Relaxed structures: Ca2V2O7

In Ca2V2O7, a fraction x of the Ca atoms was replaced by Cd. Every composition used one cell of 11 atoms with 2 of these sites, and the atoms and the lattice relaxed.

Ca2V2O7 (C2/m), relaxed in HSE06 (our DFT code):
{"group": "C2/m", "cell": {"a": 7.234, "b": 9.301, "c": 4.951, "beta": 102.54}, "sites": [["Ca", "4g", 0, 0.3068, 0], ["O", "2c", 0, 0, 0.5], ["O", "4i", 0.1163, 0.5, 0.2912], ["O", "8j", 0.2385, 0.1484, 0.2223], ["V", "4i", 0.2227, 0, 0.4091]]}

Ca2V2O7 (C2/m), relaxed in PBEsol (our DFT code):
{"group": "C2/m", "cell": {"a": 7.171, "b": 9.241, "c": 4.944, "beta": 102.34}, "sites": [["Ca", "4g", 0, 0.306, 0], ["O", "2c", 0, 0, 0.5], ["O", "4i", 0.1117, 0.5, 0.2873], ["O", "8j", 0.2407, 0.151, 0.2213], ["V", "4i", 0.2256, 0, 0.4096]]}

Ca2V2O7 (C2/m), relaxed in r2SCAN+D3(BJ) (our DFT code):
{"group": "C2/m", "cell": {"a": 7.206, "b": 9.19, "c": 4.935, "beta": 102.11}, "sites": [["Ca", "4g", 0, 0.304, 0], ["O", "2c", 0, 0, 0.5], ["O", "4i", 0.1131, 0.5, 0.2858], ["O", "8j", 0.2424, 0.1514, 0.2241], ["V", "4i", 0.226, 0, 0.4121]]}

Ca2V2O7 (C2/m), relaxed in LDA (CP2K):
{"group": "C2/m", "cell": {"a": 7.121, "b": 9.11, "c": 4.889, "beta": 101.88}, "sites": [["Ca", "4g", 0, 0.3031, 0], ["O", "2c", 0, 0, 0.5], ["O", "4i", 0.1106, 0.5, 0.2832], ["O", "8j", 0.2437, 0.1527, 0.2238], ["V", "4i", 0.2277, 0, 0.4127]]}

CaCdV2O7 (C2), relaxed in HSE06 (our DFT code):
{"group": "C2", "cell": {"a": 7.156, "b": 9.179, "c": 4.969, "beta": 102.83}, "sites": [["Ca", "2a", 0, 0.6948, 0], ["Cd", "2a", 0, 0.309, 0], ["O", "2b", 0, 0.9869, 0.5], ["O", "4c", 0.1132, 0.5016, 0.2922], ["O", "4c", 0.2305, 0.1523, 0.2234], ["O", "4c", 0.2433, 0.8514, 0.2182], ["V", "4c", 0.223, 0.9994, 0.4079]]}

CaCdV2O7 (C2), relaxed in PBEsol (our DFT code):
{"group": "C2", "cell": {"a": 7.073, "b": 9.118, "c": 4.978, "beta": 102.49}, "sites": [["Ca", "2a", 0, 0.6959, 0], ["Cd", "2a", 0, 0.3085, 0], ["O", "2b", 0, 0.9865, 0.5], ["O", "4c", 0.1079, 0.5021, 0.289], ["O", "4c", 0.2325, 0.1549, 0.2225], ["O", "4c", 0.2462, 0.8481, 0.2188], ["V", "4c", 0.2266, 0.9995, 0.4085]]}

CaCdV2O7 (C2), relaxed in r2SCAN (our DFT code):
{"group": "C2", "cell": {"a": 7.136, "b": 9.128, "c": 4.97, "beta": 102.41}, "sites": [["Ca", "2a", 0, 0.6973, 0], ["Cd", "2a", 0, 0.3078, 0], ["O", "2b", 0, 0.9853, 0.5], ["O", "4c", 0.1105, 0.5022, 0.2886], ["O", "4c", 0.2328, 0.1544, 0.224], ["O", "4c", 0.2474, 0.8488, 0.2199], ["V", "4c", 0.2258, 0.9994, 0.4099]]}

CaCdV2O7 (C2), relaxed in r2SCAN+D3(BJ) (our DFT code):
{"group": "C2", "cell": {"a": 7.12, "b": 9.059, "c": 4.956, "beta": 102.2}, "sites": [["Ca", "2a", 0, 0.6988, 0], ["Cd", "2a", 0, 0.3067, 0], ["O", "2b", 0, 0.9848, 0.5], ["O", "4c", 0.11, 0.5025, 0.2869], ["O", "4c", 0.2341, 0.1553, 0.225], ["O", "4c", 0.249, 0.8476, 0.2221], ["V", "4c", 0.2269, 0.9994, 0.4115]]}

CaCdV2O7 (C2), relaxed in LDA (CP2K):
{"group": "C2", "cell": {"a": 7.022, "b": 9.009, "c": 4.935, "beta": 102.06}, "sites": [["Ca", "2a", 0, 0.6987, 0], ["Cd", "2a", 0, 0.3059, 0], ["O", "2b", 0, 0.9871, 0.5], ["O", "4c", 0.1064, 0.5028, 0.2861], ["O", "4c", 0.2358, 0.1559, 0.2236], ["O", "4c", 0.2487, 0.8459, 0.2238], ["V", "4c", 0.2288, 0.9996, 0.4115]]}

Cd2V2O7 (C2/m), relaxed in HSE06 (our DFT code):
{"group": "C2/m", "cell": {"a": 7.099, "b": 9.075, "c": 4.984, "beta": 103.77}, "sites": [["Cd", "4g", 0, 0.3077, 0], ["O", "2c", 0, 0, 0.5], ["O", "4i", 0.1083, 0.5, 0.2915], ["O", "8j", 0.2334, 0.1525, 0.2191], ["V", "4i", 0.2228, 0, 0.4065]]}

Cd2V2O7 (C2/m), relaxed in PBEsol (our DFT code):
{"group": "C2/m", "cell": {"a": 6.977, "b": 9.026, "c": 5.003, "beta": 103.16}, "sites": [["Cd", "4g", 0, 0.307, 0], ["O", "2c", 0, 0, 0.5], ["O", "4i", 0.1019, 0.5, 0.2889], ["O", "8j", 0.2363, 0.1558, 0.2194], ["V", "4i", 0.2278, 0, 0.407]]}

Cd2V2O7 (C2/m), relaxed in r2SCAN (our DFT code):
{"group": "C2/m", "cell": {"a": 7.048, "b": 9.029, "c": 4.99, "beta": 103.08}, "sites": [["Cd", "4g", 0, 0.3059, 0], ["O", "2c", 0, 0, 0.5], ["O", "4i", 0.1051, 0.5, 0.2887], ["O", "8j", 0.2376, 0.1552, 0.2203], ["V", "4i", 0.2267, 0, 0.4082]]}

Cd2V2O7 (C2/m), relaxed in r2SCAN+D3(BJ) (our DFT code):
{"group": "C2/m", "cell": {"a": 7.028, "b": 8.967, "c": 4.978, "beta": 102.84}, "sites": [["Cd", "4g", 0, 0.3046, 0], ["O", "2c", 0, 0, 0.5], ["O", "4i", 0.1047, 0.5, 0.2874], ["O", "8j", 0.2392, 0.1563, 0.2219], ["V", "4i", 0.2279, 0, 0.4096]]}
